Relaxed structures: InCuAu2Sn2

In InCuAu2Sn2, every Cu atom was replaced by Co, Ni or Ag. Each began in the structure of InCuAu2Sn2, and the atoms and the lattice relaxed within its symmetry.

InCuAu2Sn2 (Immm), unstable to distortion according to a learned potential, relaxed in PBEsol:
{"group": "Immm", "cell": {"a": 3.391, "b": 4.319, "c": 16.241}, "sites": [["Au", "4i", 0, 0, 0.1279], ["Cu", "2b", 0, 0.5, 0.5], ["In", "2d", 0, 0.5, 0], ["Sn", "4i", 0, 0, 0.3128]]}

InAgAu2Sn2 (Immm), held on the lattice of InCuAu2Sn2, relaxed in PBEsol:
{"group": "Immm", "cell": {"a": 3.392, "b": 4.319, "c": 16.241}, "sites": [["Ag", "2b", 0, 0.5, 0.5], ["Au", "4i", 0, 0, 0.1392], ["In", "2d", 0, 0.5, 0], ["Sn", "4i", 0, 0, 0.3146]]}
